Relaxed structures: Ge5Si11

Biaxial strain was applied to Ge5Si11 in the (001) plane. Positive strain is tensile. Indices refer to the conventional cell of the ordered crystal (Pm). On the cubic axes of the simpler crystal in which Si and Ge aren't told apart, (001) is of the type {111}. The atoms and the rest of the lattice relaxed, so that the only stress is the imposed one.

Ge5Si11 (Pm), relaxed in r2SCAN (VASP):
{"group": "Pm", "cell": {"a": 6.739, "b": 3.896, "c": 12.906, "beta": 100.06}, "sites": [["Ge", "1a", 0.3762, 0, 0.1267], ["Ge", "1a", 0.9324, 0, 0.8098], ["Ge", "1b", 0.1256, 0.5, 0.8766], ["Ge", "1b", 0.4412, 0.5, 0.8107], ["Ge", "1b", 0.8747, 0.5, 0.1262], ["Si", "1a", 0.1252, 0, 0.3758], ["Si", "1a", 0.1873, 0, 0.5617], ["Si", "1a", 0.439, 0, 0.3158], ["Si", "1a", 0.6253, 0, 0.8763], ["Si", "1a", 0.6872, 0, 0.0613], ["Si", "1a", 0.8731, 0, 0.6211], ["Si", "1b", 0.188, 0.5, 0.0642], ["Si", "1b", 0.3744, 0.5, 0.6216], ["Si", "1b", 0.6252, 0.5, 0.3757], ["Si", "1b", 0.687, 0.5, 0.561], ["Si", "1b", 0.9382, 0.5, 0.3156]]}

Ge5Si11 (Pm), relaxed in PBE (CP2K):
{"group": "Pm", "cell": {"a": 6.798, "b": 3.932, "c": 13.024, "beta": 100.07}, "sites": [["Ge", "1a", 0.3766, 0, 0.1273], ["Ge", "1a", 0.9317, 0, 0.8092], ["Ge", "1b", 0.1255, 0.5, 0.8767], ["Ge", "1b", 0.4416, 0.5, 0.8103], ["Ge", "1b", 0.8746, 0.5, 0.1266], ["Si", "1a", 0.1253, 0, 0.3761], ["Si", "1a", 0.1872, 0, 0.5614], ["Si", "1a", 0.4395, 0, 0.3169], ["Si", "1a", 0.6255, 0, 0.8765], ["Si", "1a", 0.6872, 0, 0.0608], ["Si", "1a", 0.8725, 0, 0.62], ["Si", "1b", 0.1881, 0.5, 0.0645], ["Si", "1b", 0.3742, 0.5, 0.6206], ["Si", "1b", 0.6253, 0.5, 0.3761], ["Si", "1b", 0.6869, 0.5, 0.5605], ["Si", "1b", 0.9384, 0.5, 0.3166]]}

Ge5Si11 (Pm), -1% biaxial strain in the (001) plane, relaxed in r2SCAN (VASP):
{"group": "Pm", "cell": {"a": 6.672, "b": 3.858, "c": 12.949, "beta": 99.93}, "sites": [["Ge", "1a", 0.3766, 0, 0.1272], ["Ge", "1a", 0.9321, 0, 0.8093], ["Ge", "1b", 0.1257, 0.5, 0.8772], ["Ge", "1b", 0.4408, 0.5, 0.8102], ["Ge", "1b", 0.8749, 0.5, 0.1267], ["Si", "1a", 0.1253, 0, 0.3761], ["Si", "1a", 0.1872, 0, 0.5613], ["Si", "1a", 0.4389, 0, 0.3154], ["Si", "1a", 0.6252, 0, 0.8766], ["Si", "1a", 0.6872, 0, 0.0608], ["Si", "1a", 0.8732, 0, 0.6215], ["Si", "1b", 0.188, 0.5, 0.0638], ["Si", "1b", 0.3745, 0.5, 0.622], ["Si", "1b", 0.6254, 0.5, 0.3761], ["Si", "1b", 0.6869, 0.5, 0.5606], ["Si", "1b", 0.9381, 0.5, 0.3151]]}

Ge5Si11 (Pm), -1% biaxial strain in the (001) plane, relaxed in PBEsol (GPAW):
{"group": "Pm", "cell": {"a": 6.678, "b": 3.865, "c": 12.975, "beta": 99.94}, "sites": [["Ge", "1a", 0.3766, 0, 0.1275], ["Ge", "1a", 0.9322, 0, 0.8089], ["Ge", "1b", 0.1257, 0.5, 0.8771], ["Ge", "1b", 0.441, 0.5, 0.8099], ["Ge", "1b", 0.8747, 0.5, 0.1271], ["Si", "1a", 0.1253, 0, 0.3762], ["Si", "1a", 0.1872, 0, 0.5611], ["Si", "1a", 0.4391, 0, 0.3158], ["Si", "1a", 0.6254, 0, 0.8768], ["Si", "1a", 0.6871, 0, 0.0606], ["Si", "1a", 0.8731, 0, 0.6211], ["Si", "1b", 0.1878, 0.5, 0.0639], ["Si", "1b", 0.3744, 0.5, 0.6216], ["Si", "1b", 0.6253, 0.5, 0.3763], ["Si", "1b", 0.6869, 0.5, 0.5605], ["Si", "1b", 0.9382, 0.5, 0.3156]]}

Ge5Si11 (Pm), -1% biaxial strain in the (001) plane, relaxed in PBE (CP2K):
{"group": "Pm", "cell": {"a": 6.73, "b": 3.893, "c": 13.068, "beta": 99.93}, "sites": [["Ge", "1a", 0.3768, 0, 0.1278], ["Ge", "1a", 0.9316, 0, 0.8087], ["Ge", "1b", 0.1257, 0.5, 0.8772], ["Ge", "1b", 0.4414, 0.5, 0.8098], ["Ge", "1b", 0.8747, 0.5, 0.1271], ["Si", "1a", 0.1254, 0, 0.3764], ["Si", "1a", 0.187, 0, 0.5609], ["Si", "1a", 0.4394, 0, 0.3165], ["Si", "1a", 0.6256, 0, 0.8768], ["Si", "1a", 0.687, 0, 0.0604], ["Si", "1a", 0.8727, 0, 0.6204], ["Si", "1b", 0.188, 0.5, 0.0642], ["Si", "1b", 0.3743, 0.5, 0.621], ["Si", "1b", 0.6254, 0.5, 0.3765], ["Si", "1b", 0.6867, 0.5, 0.5601], ["Si", "1b", 0.9383, 0.5, 0.3161]]}

Ge5Si11 (Pm), -0.5% biaxial strain in the (001) plane, relaxed in r2SCAN (VASP):
{"group": "Pm", "cell": {"a": 6.706, "b": 3.877, "c": 12.926, "beta": 100.0}, "sites": [["Ge", "1a", 0.3764, 0, 0.127], ["Ge", "1a", 0.9322, 0, 0.8095], ["Ge", "1b", 0.1256, 0.5, 0.8769], ["Ge", "1b", 0.441, 0.5, 0.8104], ["Ge", "1b", 0.8748, 0.5, 0.1265], ["Si", "1a", 0.1252, 0, 0.3759], ["Si", "1a", 0.1872, 0, 0.5615], ["Si", "1a", 0.4389, 0, 0.3156], ["Si", "1a", 0.6253, 0, 0.8765], ["Si", "1a", 0.6873, 0, 0.061], ["Si", "1a", 0.8731, 0, 0.6213], ["Si", "1b", 0.188, 0.5, 0.064], ["Si", "1b", 0.3744, 0.5, 0.6218], ["Si", "1b", 0.6253, 0.5, 0.3759], ["Si", "1b", 0.6869, 0.5, 0.5608], ["Si", "1b", 0.9382, 0.5, 0.3154]]}

Ge5Si11 (Pm), -0.5% biaxial strain in the (001) plane, relaxed in PBEsol (GPAW):
{"group": "Pm", "cell": {"a": 6.711, "b": 3.884, "c": 12.948, "beta": 100.01}, "sites": [["Ge", "1a", 0.3765, 0, 0.1273], ["Ge", "1a", 0.9323, 0, 0.8092], ["Ge", "1b", 0.1256, 0.5, 0.8768], ["Ge", "1b", 0.4411, 0.5, 0.8102], ["Ge", "1b", 0.8746, 0.5, 0.1268], ["Si", "1a", 0.1253, 0, 0.376], ["Si", "1a", 0.1873, 0, 0.5614], ["Si", "1a", 0.4391, 0, 0.316], ["Si", "1a", 0.6253, 0, 0.8766], ["Si", "1a", 0.6872, 0, 0.0609], ["Si", "1a", 0.8729, 0, 0.6208], ["Si", "1b", 0.1879, 0.5, 0.064], ["Si", "1b", 0.3743, 0.5, 0.6214], ["Si", "1b", 0.6253, 0.5, 0.3761], ["Si", "1b", 0.687, 0.5, 0.5607], ["Si", "1b", 0.9383, 0.5, 0.3158]]}

Ge5Si11 (Pm), -0.5% biaxial strain in the (001) plane, relaxed in PBE (CP2K):
{"group": "Pm", "cell": {"a": 6.764, "b": 3.912, "c": 13.045, "beta": 100.0}, "sites": [["Ge", "1a", 0.3767, 0, 0.1275], ["Ge", "1a", 0.9317, 0, 0.8089], ["Ge", "1b", 0.1256, 0.5, 0.8769], ["Ge", "1b", 0.4415, 0.5, 0.81], ["Ge", "1b", 0.8746, 0.5, 0.1268], ["Si", "1a", 0.1254, 0, 0.3763], ["Si", "1a", 0.1871, 0, 0.5612], ["Si", "1a", 0.4394, 0, 0.3167], ["Si", "1a", 0.6255, 0, 0.8767], ["Si", "1a", 0.6871, 0, 0.0606], ["Si", "1a", 0.8726, 0, 0.6202], ["Si", "1b", 0.188, 0.5, 0.0643], ["Si", "1b", 0.3743, 0.5, 0.6208], ["Si", "1b", 0.6254, 0.5, 0.3763], ["Si", "1b", 0.6868, 0.5, 0.5603], ["Si", "1b", 0.9384, 0.5, 0.3163]]}

Ge5Si11 (Pm), +0.5% biaxial strain in the (001) plane, relaxed in r2SCAN (VASP):
{"group": "Pm", "cell": {"a": 6.773, "b": 3.916, "c": 12.884, "beta": 100.13}, "sites": [["Ge", "1a", 0.376, 0, 0.1265], ["Ge", "1a", 0.9325, 0, 0.81], ["Ge", "1b", 0.1255, 0.5, 0.8763], ["Ge", "1b", 0.4414, 0.5, 0.8109], ["Ge", "1b", 0.8745, 0.5, 0.126], ["Si", "1a", 0.1252, 0, 0.3756], ["Si", "1a", 0.1874, 0, 0.562], ["Si", "1a", 0.4391, 0, 0.3161], ["Si", "1a", 0.6253, 0, 0.8761], ["Si", "1a", 0.6872, 0, 0.0615], ["Si", "1a", 0.873, 0, 0.6209], ["Si", "1b", 0.188, 0.5, 0.0643], ["Si", "1b", 0.3744, 0.5, 0.6214], ["Si", "1b", 0.6252, 0.5, 0.3755], ["Si", "1b", 0.6871, 0.5, 0.5612], ["Si", "1b", 0.9384, 0.5, 0.3158]]}

Ge5Si11 (Pm), +0.5% biaxial strain in the (001) plane, relaxed in PBEsol (GPAW):
{"group": "Pm", "cell": {"a": 6.779, "b": 3.923, "c": 12.898, "beta": 100.15}, "sites": [["Ge", "1a", 0.3762, 0, 0.1267], ["Ge", "1a", 0.9324, 0, 0.8098], ["Ge", "1b", 0.1254, 0.5, 0.8762], ["Ge", "1b", 0.4413, 0.5, 0.8107], ["Ge", "1b", 0.8746, 0.5, 0.1262], ["Si", "1a", 0.1251, 0, 0.3756], ["Si", "1a", 0.1874, 0, 0.5619], ["Si", "1a", 0.4393, 0, 0.3165], ["Si", "1a", 0.6252, 0, 0.8762], ["Si", "1a", 0.6873, 0, 0.0614], ["Si", "1a", 0.8727, 0, 0.6204], ["Si", "1b", 0.1881, 0.5, 0.0645], ["Si", "1b", 0.3742, 0.5, 0.6209], ["Si", "1b", 0.6251, 0.5, 0.3756], ["Si", "1b", 0.6871, 0.5, 0.5611], ["Si", "1b", 0.9385, 0.5, 0.3163]]}

Ge5Si11 (Pm), +0.5% biaxial strain in the (001) plane, relaxed in PBE (CP2K):
{"group": "Pm", "cell": {"a": 6.832, "b": 3.952, "c": 13.003, "beta": 100.14}, "sites": [["Ge", "1a", 0.3764, 0, 0.127], ["Ge", "1a", 0.9318, 0, 0.8094], ["Ge", "1b", 0.1254, 0.5, 0.8764], ["Ge", "1b", 0.4417, 0.5, 0.8105], ["Ge", "1b", 0.8746, 0.5, 0.1264], ["Si", "1a", 0.1252, 0, 0.3759], ["Si", "1a", 0.1872, 0, 0.5616], ["Si", "1a", 0.4395, 0, 0.3171], ["Si", "1a", 0.6254, 0, 0.8763], ["Si", "1a", 0.6872, 0, 0.0611], ["Si", "1a", 0.8724, 0, 0.6198], ["Si", "1b", 0.1882, 0.5, 0.0647], ["Si", "1b", 0.3742, 0.5, 0.6204], ["Si", "1b", 0.6252, 0.5, 0.3759], ["Si", "1b", 0.6869, 0.5, 0.5607], ["Si", "1b", 0.9385, 0.5, 0.3168]]}

Ge5Si11 (Pm), +1% biaxial strain in the (001) plane, relaxed in r2SCAN (VASP):
{"group": "Pm", "cell": {"a": 6.807, "b": 3.936, "c": 12.864, "beta": 100.2}, "sites": [["Ge", "1a", 0.3758, 0, 0.1262], ["Ge", "1a", 0.9326, 0, 0.8102], ["Ge", "1b", 0.1254, 0.5, 0.876], ["Ge", "1b", 0.4415, 0.5, 0.8112], ["Ge", "1b", 0.8744, 0.5, 0.1258], ["Si", "1a", 0.1251, 0, 0.3754], ["Si", "1a", 0.1875, 0, 0.5622], ["Si", "1a", 0.4391, 0, 0.3163], ["Si", "1a", 0.6253, 0, 0.876], ["Si", "1a", 0.6872, 0, 0.0617], ["Si", "1a", 0.8729, 0, 0.6207], ["Si", "1b", 0.1879, 0.5, 0.0645], ["Si", "1b", 0.3744, 0.5, 0.6212], ["Si", "1b", 0.6251, 0.5, 0.3753], ["Si", "1b", 0.6872, 0.5, 0.5614], ["Si", "1b", 0.9384, 0.5, 0.316]]}

Ge5Si11 (Pm), +1% biaxial strain in the (001) plane, relaxed in PBEsol (GPAW):
{"group": "Pm", "cell": {"a": 6.813, "b": 3.943, "c": 12.873, "beta": 100.22}, "sites": [["Ge", "1a", 0.3761, 0, 0.1265], ["Ge", "1a", 0.9325, 0, 0.81], ["Ge", "1b", 0.1253, 0.5, 0.8759], ["Ge", "1b", 0.4414, 0.5, 0.811], ["Ge", "1b", 0.8745, 0.5, 0.126], ["Si", "1a", 0.1251, 0, 0.3754], ["Si", "1a", 0.1875, 0, 0.5621], ["Si", "1a", 0.4393, 0, 0.3167], ["Si", "1a", 0.6252, 0, 0.876], ["Si", "1a", 0.6874, 0, 0.0617], ["Si", "1a", 0.8726, 0, 0.6202], ["Si", "1b", 0.1882, 0.5, 0.0646], ["Si", "1b", 0.3741, 0.5, 0.6207], ["Si", "1b", 0.625, 0.5, 0.3754], ["Si", "1b", 0.6872, 0.5, 0.5613], ["Si", "1b", 0.9386, 0.5, 0.3165]]}

Ge5Si11 (Pm), +1% biaxial strain in the (001) plane, relaxed in PBE (CP2K):
{"group": "Pm", "cell": {"a": 6.866, "b": 3.971, "c": 12.982, "beta": 100.2}, "sites": [["Ge", "1a", 0.3763, 0, 0.1268], ["Ge", "1a", 0.9318, 0, 0.8097], ["Ge", "1b", 0.1253, 0.5, 0.8762], ["Ge", "1b", 0.4418, 0.5, 0.8108], ["Ge", "1b", 0.8746, 0.5, 0.1261], ["Si", "1a", 0.1252, 0, 0.3758], ["Si", "1a", 0.1873, 0, 0.5618], ["Si", "1a", 0.4396, 0, 0.3173], ["Si", "1a", 0.6254, 0, 0.8762], ["Si", "1a", 0.6873, 0, 0.0613], ["Si", "1a", 0.8723, 0, 0.6196], ["Si", "1b", 0.1882, 0.5, 0.0649], ["Si", "1b", 0.3742, 0.5, 0.6202], ["Si", "1b", 0.6252, 0.5, 0.3757], ["Si", "1b", 0.687, 0.5, 0.5608], ["Si", "1b", 0.9386, 0.5, 0.317]]}

Ge5Si11 (Pm), +1% biaxial strain in the (001) plane, other dimensions held, relaxed in r2SCAN (VASP):
{"group": "Pm", "cell": {"a": 6.807, "b": 3.936, "c": 12.911, "beta": 100.17}, "sites": [["Ge", "1a", 0.3758, 0, 0.1264], ["Ge", "1a", 0.9326, 0, 0.8101], ["Ge", "1b", 0.1255, 0.5, 0.8762], ["Ge", "1b", 0.4415, 0.5, 0.811], ["Ge", "1b", 0.8744, 0.5, 0.1259], ["Si", "1a", 0.1252, 0, 0.3755], ["Si", "1a", 0.1875, 0, 0.562], ["Si", "1a", 0.4391, 0, 0.3161], ["Si", "1a", 0.6253, 0, 0.876], ["Si", "1a", 0.6872, 0, 0.0615], ["Si", "1a", 0.873, 0, 0.6208], ["Si", "1b", 0.1879, 0.5, 0.0644], ["Si", "1b", 0.3744, 0.5, 0.6213], ["Si", "1b", 0.6252, 0.5, 0.3755], ["Si", "1b", 0.6872, 0.5, 0.5612], ["Si", "1b", 0.9384, 0.5, 0.3159]]}

Ge5Si11 (Pm), +1% biaxial strain in the (001) plane, other dimensions held, relaxed in PBEsol (GPAW):
{"group": "Pm", "cell": {"a": 6.813, "b": 3.943, "c": 12.926, "beta": 100.2}, "sites": [["Ge", "1a", 0.3762, 0, 0.1266], ["Ge", "1a", 0.9324, 0, 0.8099], ["Ge", "1b", 0.1254, 0.5, 0.8761], ["Ge", "1b", 0.4413, 0.5, 0.8109], ["Ge", "1b", 0.8746, 0.5, 0.1261], ["Si", "1a", 0.1251, 0, 0.3756], ["Si", "1a", 0.1874, 0, 0.5619], ["Si", "1a", 0.4393, 0, 0.3166], ["Si", "1a", 0.6252, 0, 0.8761], ["Si", "1a", 0.6874, 0, 0.0615], ["Si", "1a", 0.8727, 0, 0.6203], ["Si", "1b", 0.1881, 0.5, 0.0645], ["Si", "1b", 0.3742, 0.5, 0.6208], ["Si", "1b", 0.6251, 0.5, 0.3755], ["Si", "1b", 0.6871, 0.5, 0.5612], ["Si", "1b", 0.9385, 0.5, 0.3164]]}

Ge5Si11 (Pm), +1% biaxial strain in the (001) plane, other dimensions held, relaxed in PBE (CP2K):
{"group": "Pm", "cell": {"a": 6.866, "b": 3.971, "c": 13.027, "beta": 100.17}, "sites": [["Ge", "1a", 0.3764, 0, 0.1269], ["Ge", "1a", 0.9318, 0, 0.8096], ["Ge", "1b", 0.1253, 0.5, 0.8763], ["Ge", "1b", 0.4418, 0.5, 0.8106], ["Ge", "1b", 0.8746, 0.5, 0.1263], ["Si", "1a", 0.1252, 0, 0.3759], ["Si", "1a", 0.1873, 0, 0.5616], ["Si", "1a", 0.4396, 0, 0.3172], ["Si", "1a", 0.6254, 0, 0.8762], ["Si", "1a", 0.6873, 0, 0.0611], ["Si", "1a", 0.8723, 0, 0.6197], ["Si", "1b", 0.1882, 0.5, 0.0648], ["Si", "1b", 0.3742, 0.5, 0.6203], ["Si", "1b", 0.6252, 0.5, 0.3758], ["Si", "1b", 0.6869, 0.5, 0.5607], ["Si", "1b", 0.9386, 0.5, 0.3168]]}
